Relaxed structures: Hg2Zn5Te7

In Hg2Zn5Te7, every Te atom was replaced by O, S or Se. Each began in the structure of Hg2Zn5Te7, and the atoms and the lattice relaxed within its symmetry.

Hg2Zn5Te7 (I-4m2), relaxed in HSE06 (our DFT code):
{"group": "I-4m2", "cell": {"a": 4.415, "c": 44.143}, "sites": [["Hg", "4e", 0, 0, 0.2895], ["Te", "2d", 0, 0.5, 0.75], ["Te", "4f", 0, 0.5, 0.0342], ["Te", "4f", 0, 0.5, 0.1709], ["Te", "4f", 0, 0.5, 0.6027], ["Zn", "2a", 0, 0, 0], ["Zn", "4e", 0, 0, 0.137], ["Zn", "4e", 0, 0, 0.4315]]}

Hg2Zn5Te7 (I-4m2), relaxed in HSE12s+SOC (our DFT code):
{"group": "I-4m2", "cell": {"a": 4.416, "c": 44.097}, "sites": [["Hg", "4e", 0, 0, 0.2891], ["Te", "2d", 0, 0.5, 0.75], ["Te", "4f", 0, 0.5, 0.0344], ["Te", "4f", 0, 0.5, 0.1716], ["Te", "4f", 0, 0.5, 0.6031], ["Zn", "2a", 0, 0, 0], ["Zn", "4e", 0, 0, 0.1375], ["Zn", "4e", 0, 0, 0.4313]]}

Hg2Zn5Te7 (I-4m2), relaxed in vdW-DF-cx (SIESTA):
{"group": "I-4m2", "cell": {"a": 4.428, "c": 44.101}, "sites": [["Hg", "4e", 0, 0, 0.2895], ["Te", "2d", 0, 0.5, 0.75], ["Te", "4f", 0, 0.5, 0.0342], ["Te", "4f", 0, 0.5, 0.1709], ["Te", "4f", 0, 0.5, 0.6026], ["Zn", "2a", 0, 0, 0], ["Zn", "4e", 0, 0, 0.1368], ["Zn", "4e", 0, 0, 0.4316]]}

Hg2Zn5O7 (I-4m2), unstable to distortion according to a learned potential, relaxed in r2SCAN (our DFT code):
{"group": "I-4m2", "cell": {"a": 3.281, "c": 34.393}, "sites": [["Hg", "4e", 0, 0, 0.2947], ["O", "2d", 0, 0.5, 0.75], ["O", "4f", 0, 0.5, 0.0321], ["O", "4f", 0, 0.5, 0.1597], ["O", "4f", 0, 0.5, 0.5961], ["Zn", "2a", 0, 0, 0], ["Zn", "4e", 0, 0, 0.1284], ["Zn", "4e", 0, 0, 0.4358]]}

Hg2Zn5O7 (I-4m2), unstable to distortion according to a learned potential, relaxed in HSE06 (our DFT code):
{"group": "I-4m2", "cell": {"a": 3.307, "c": 34.123}, "sites": [["Hg", "4e", 0, 0, 0.2943], ["O", "2d", 0, 0.5, 0.75], ["O", "4f", 0, 0.5, 0.0323], ["O", "4f", 0, 0.5, 0.161], ["O", "4f", 0, 0.5, 0.5968], ["Zn", "2a", 0, 0, 0], ["Zn", "4e", 0, 0, 0.1291], ["Zn", "4e", 0, 0, 0.4354]]}

Hg2Zn5O7 (I-4m2), unstable to distortion according to a learned potential, relaxed in HSE12s+SOC (our DFT code):
{"group": "I-4m2", "cell": {"a": 3.291, "c": 33.941}, "sites": [["Hg", "4e", 0, 0, 0.2941], ["O", "2d", 0, 0.5, 0.75], ["O", "4f", 0, 0.5, 0.0323], ["O", "4f", 0, 0.5, 0.1614], ["O", "4f", 0, 0.5, 0.597], ["Zn", "2a", 0, 0, 0], ["Zn", "4e", 0, 0, 0.1294], ["Zn", "4e", 0, 0, 0.4353]]}

Hg2Zn5S7 (I-4m2), relaxed in r2SCAN (our DFT code):
{"group": "I-4m2", "cell": {"a": 3.888, "c": 39.35}, "sites": [["Hg", "4e", 0, 0, 0.2916], ["S", "2d", 0, 0.5, 0.75], ["S", "4f", 0, 0.5, 0.0334], ["S", "4f", 0, 0.5, 0.1666], ["S", "4f", 0, 0.5, 0.6002], ["Zn", "2a", 0, 0, 0], ["Zn", "4e", 0, 0, 0.1336], ["Zn", "4e", 0, 0, 0.4332]]}

Hg2Zn5S7 (I-4m2), relaxed in HSE12s+SOC (our DFT code):
{"group": "I-4m2", "cell": {"a": 3.912, "c": 39.277}, "sites": [["Hg", "4e", 0, 0, 0.2907], ["S", "2d", 0, 0.5, 0.75], ["S", "4f", 0, 0.5, 0.0337], ["S", "4f", 0, 0.5, 0.1685], ["S", "4f", 0, 0.5, 0.6013], ["Zn", "2a", 0, 0, 0], ["Zn", "4e", 0, 0, 0.135], ["Zn", "4e", 0, 0, 0.4325]]}

Hg2Zn5Se7 (I-4m2), relaxed in r2SCAN (our DFT code):
{"group": "I-4m2", "cell": {"a": 4.085, "c": 41.164}, "sites": [["Hg", "4e", 0, 0, 0.291], ["Se", "2d", 0, 0.5, 0.75], ["Se", "4f", 0, 0.5, 0.0336], ["Se", "4f", 0, 0.5, 0.1677], ["Se", "4f", 0, 0.5, 0.6008], ["Zn", "2a", 0, 0, 0], ["Zn", "4e", 0, 0, 0.1345], ["Zn", "4e", 0, 0, 0.4328]]}

Hg2Zn5Se7 (I-4m2), relaxed in HSE06 (our DFT code):
{"group": "I-4m2", "cell": {"a": 4.105, "c": 41.265}, "sites": [["Hg", "4e", 0, 0, 0.2095], ["Se", "2c", 0, 0.5, 0.25], ["Se", "4f", 0, 0.5, 0.1015], ["Se", "4f", 0, 0.5, 0.5338], ["Se", "4f", 0, 0.5, 0.6688], ["Zn", "2b", 0, 0, 0.5], ["Zn", "4e", 0, 0, 0.0676], ["Zn", "4e", 0, 0, 0.3647]]}

Hg2Zn5Se7 (I-4m2), relaxed in HSE12s+SOC (our DFT code):
{"group": "I-4m2", "cell": {"a": 4.104, "c": 41.152}, "sites": [["Hg", "4e", 0, 0, 0.2902], ["Se", "2d", 0, 0.5, 0.75], ["Se", "4f", 0, 0.5, 0.034], ["Se", "4f", 0, 0.5, 0.1695], ["Se", "4f", 0, 0.5, 0.6019], ["Zn", "2a", 0, 0, 0], ["Zn", "4e", 0, 0, 0.1358], ["Zn", "4e", 0, 0, 0.4321]]}

Hg2Zn5Se7 (I-4m2), relaxed in vdW-DF-cx (SIESTA):
{"group": "I-4m2", "cell": {"a": 4.11, "c": 41.514}, "sites": [["Hg", "4e", 0, 0, 0.2909], ["Se", "2d", 0, 0.5, 0.75], ["Se", "4f", 0, 0.5, 0.0337], ["Se", "4f", 0, 0.5, 0.1682], ["Se", "4f", 0, 0.5, 0.601], ["Zn", "2a", 0, 0, 0], ["Zn", "4e", 0, 0, 0.1347], ["Zn", "4e", 0, 0, 0.4326]]}
